Crystal record: WMo3N4 (Fdd2)

WMo3N4 was built from WMo3N4 (C2/m; itself made from MoN by substitution) by rearranging the Mo and W atoms into a pattern of space group Fdd2.

How was it computed?
Structure relaxed by r2SCAN in our DFT code. Relaxed separately: PBE (our DFT code) and the machine-learned potential MACE-MPA-0.

Computing times, on virtual CPUs of a shared Intel Xeon (Granite Rapids) server
Method | k-points | One run
r2SCAN (our DFT code) | 7×7×6 | 6 min on 2 CPUs
r2SCAN (VASP) | 7×7×6 | not given
PBE (our DFT code) | 7×7×6 | 5.9 min on 1 CPU
MACE-MPA-0 | n/a | under 1 s on 1 CPU
One run is the wall time to compute the 16-atom cell from scratch, at fixed geometry with those k-points, plus any analysis of its bands, orbitals and charges, which differs between methods.

The density of states is a broadened average over interpolated bands, and can be 20% or more from the value at the Fermi level itself.

Where are the atoms?
The crystal is orthorhombic, Fdd2 (No. 43), with a = 9.903 Å, b = 11.354 Å, c = 5.714 Å. Its sites are N 16b (0.167, 0.1292, 0.249), 16b (0.084, 0.3715, 0.007); Mo 8a (0, 0, 0.269), 16b (0.242, 0.0011, 0.501); W 8a (0, 0, 0.739).

What is known of its stability?
At 0 K, PBE finds it unstable, with imaginary vibration at the zone centre (down to 160i cm⁻¹).

What does the calculation predict?
Property | Method and value
Formation energy (eV/atom) | r2SCAN gives −0.440, PBE gives −0.344, MACE-MPA-0 gives −0.340
Volume per atom (Å³) | r2SCAN gives 10.04, PBE gives 10.10, MACE-MPA-0 gives 9.93
Bulk modulus (GPa) | MACE-MPA-0 gives 421
Density of states within 0.4 eV of E_F (states/eV per atom) | r2SCAN gives 0.40, PBE gives 0.46

It has no band gap in r2SCAN, and the states at the Fermi level are mainly Mo d.